Crystal record: VW3Co4Sb4 (P-43m)

VW3Co4Sb4 was derived from VCoSb (F-43m) by replacing 75% of the V by W in an ordered pattern.

Our DFT code relaxed the cell in r2SCAN, with our DFT code's soft PAW datasets, plane waves to 500 eV, Gaussian smearing of 0.1 eV. A copy was also relaxed with the hybrid HSE06 (our DFT code) and PBEsol (our DFT code).

Computing times, on virtual CPUs of a shared AMD EPYC server
Method | k-points | One run
r2SCAN (our DFT code) | 5×5×5 | 84 s on 1 CPU
PBEsol (our DFT code) | 5×5×5 | 67 s on 1 CPU
HSE06 (our DFT code) | 5×5×5 | 86 s on 12 CPUs
One run is the wall time to compute the 12-atom cell from scratch, at fixed geometry with those k-points, plus any analysis of its bands, orbitals and charges, which differs between methods.

r2SCAN tends to overstate a metal's moments. HSE06 tends to make a metal's bands too wide and its moments too large, so a GGA is often nearer to measurement. Bulk VW3Co4Sb4 was computed with parallel spins. At its relaxed geometry under PBEsol, the lower of two antiparallel starts ends about 25 meV per magnetic atom higher, and no other order was tried.

The crystal is cubic (P-43m). Its primitive cell in extended XYZ format, in Å:
12
Lattice="-5.8702 0 0 0 0 5.8702 0 5.8702 0" pbc="T T T"
W 0 0 0
W 0 2.935 2.935
W -2.935 2.935 0
V -2.935 0 2.935
Co -1.411 4.347 4.459
Co -1.411 1.524 1.411
Co -4.459 1.524 4.459
Co -4.459 4.347 1.411
Sb -2.935 2.935 2.935
Sb -2.935 0 0
Sb 0 0 2.935
Sb 0 2.935 0

At 0 K, r2SCAN finds no imaginary vibration at the zone centre. In r2SCAN it is unstable against its elements.

Formation energy (eV/atom): r2SCAN gives 0.253, HSE06 gives 0.328, PBEsol gives 0.213
Spin moment per atom (μB): r2SCAN gives 0.58, HSE06 gives 0.58, PBEsol gives 0.54
Volume per atom (Å³): r2SCAN gives 16.86, HSE06 gives 16.59, PBEsol gives 16.58
Bulk modulus (GPa): PBEsol gives 179

It has no band gap in r2SCAN, and the states at the Fermi level are mainly W d and Co d. It has none in HSE06 either. The hybrid HSE06 in the program VASP has no result, as it failed a test of convergence.